Relaxed structures: VMoS5

Hydrostatic pressure was applied to VMoS5. The atoms and the lattice relaxed at each pressure.

VMoS5 (I4mm), at 2 GPa, relaxed in PBE (VASP):
{"group": "I4mm", "cell": {"a": 6.219, "c": 10.626}, "sites": [["Mo", "2a", 0, 0, 0.2034], ["S", "2a", 0, 0, 0.9984], ["S", "8c", 0.2461, 0.2461, 0.7498], ["V", "2a", 0, 0, 0.7989]]}

VMoS5 (I4mm), at 4 GPa, relaxed in PBE (VASP):
{"group": "I4mm", "cell": {"a": 6.212, "c": 10.27}, "sites": [["Mo", "2a", 0, 0, 0.2078], ["S", "2a", 0, 0, 0.998], ["S", "8c", 0.2459, 0.2459, 0.75], ["V", "2a", 0, 0, 0.7943]]}

VMoS5 (I4mm), at 8 GPa, relaxed in PBE (VASP):
{"group": "I4mm", "cell": {"a": 6.259, "c": 9.184}, "sites": [["Mo", "2a", 0, 0, 0.2257], ["S", "2a", 0, 0, 0.9968], ["S", "8c", 0.246, 0.246, 0.7506], ["V", "2a", 0, 0, 0.775]]}
